Relaxed structures: InGa5Te3Se3

In InGa5Te3Se3, a fraction x of the Ga atoms was replaced by Al. Every composition used one cell of 12 atoms with 5 of these sites, and the atoms and the lattice relaxed.

InAl2Ga3Te3Se3 (Cm), relaxed in rev-vdW-DF2 (VASP):
{"group": "Cm", "cell": {"a": 17.163, "b": 3.988, "c": 10.39, "beta": 102.94}, "sites": [["Al", "2a", 0.0794, 0.5, 0.0991], ["Al", "2a", 0.3662, 0.5, 0.5805], ["Ga", "2a", 0.1353, 0, 0.4184], ["Ga", "2a", 0.2455, 0, 0.3049], ["Ga", "2a", 0.2512, 0.5, 0.6885], ["In", "2a", 0.4403, 0, 0.9207], ["Se", "2a", 0.0492, 0.5, 0.3205], ["Se", "2a", 0.1621, 0, 0.0705], ["Se", "2a", 0.4497, 0, 0.6584], ["Te", "2a", 0.1444, 0, 0.6753], ["Te", "2a", 0.3263, 0.5, 0.945], ["Te", "2a", 0.3503, 0.5, 0.3182]]}

InAl3Ga2Te3Se3 (Cm), relaxed in rev-vdW-DF2 (VASP):
{"group": "Cm", "cell": {"a": 17.164, "b": 4.008, "c": 10.486, "beta": 104.25}, "sites": [["Al", "2a", 0.0795, 0.5, 0.1009], ["Al", "2a", 0.2455, 0.5, 0.7028], ["Al", "2a", 0.2506, 0, 0.2938], ["Ga", "2a", 0.1429, 0, 0.4137], ["Ga", "2a", 0.3549, 0.5, 0.5848], ["In", "2a", 0.442, 0, 0.9137], ["Se", "2a", 0.0526, 0.5, 0.3193], ["Se", "2a", 0.1621, 0, 0.0694], ["Se", "2a", 0.4464, 0, 0.6585], ["Te", "2a", 0.1399, 0, 0.6684], ["Te", "2a", 0.3295, 0.5, 0.9499], ["Te", "2a", 0.3542, 0.5, 0.3249]]}

InAl4GaTe3Se3 (Cm), relaxed in rev-vdW-DF2 (VASP):
{"group": "Cm", "cell": {"a": 17.269, "b": 3.999, "c": 10.499, "beta": 104.8}, "sites": [["Al", "2a", 0.0796, 0.5, 0.1012], ["Al", "2a", 0.2452, 0.5, 0.6956], ["Al", "2a", 0.2499, 0, 0.2965], ["Al", "2a", 0.3595, 0.5, 0.5832], ["Ga", "2a", 0.1434, 0, 0.4167], ["In", "2a", 0.4402, 0, 0.9175], ["Se", "2a", 0.0534, 0.5, 0.3189], ["Se", "2a", 0.162, 0, 0.0705], ["Se", "2a", 0.4458, 0, 0.6599], ["Te", "2a", 0.1393, 0, 0.6692], ["Te", "2a", 0.3279, 0.5, 0.9473], ["Te", "2a", 0.3538, 0.5, 0.3233]]}

InAl5Te3Se3 (Cm), relaxed in rev-vdW-DF2 (VASP):
{"group": "Cm", "cell": {"a": 17.352, "b": 3.986, "c": 10.506, "beta": 105.43}, "sites": [["Al", "2a", 0.0811, 0.5, 0.0989], ["Al", "2a", 0.139, 0, 0.4172], ["Al", "2a", 0.2454, 0.5, 0.6926], ["Al", "2a", 0.2511, 0, 0.3036], ["Al", "2a", 0.3589, 0.5, 0.5801], ["In", "2a", 0.4399, 0, 0.9178], ["Se", "2a", 0.0543, 0.5, 0.3182], ["Se", "2a", 0.1631, 0, 0.0722], ["Se", "2a", 0.445, 0, 0.661], ["Te", "2a", 0.1392, 0, 0.6702], ["Te", "2a", 0.3278, 0.5, 0.946], ["Te", "2a", 0.3551, 0.5, 0.3222]]}
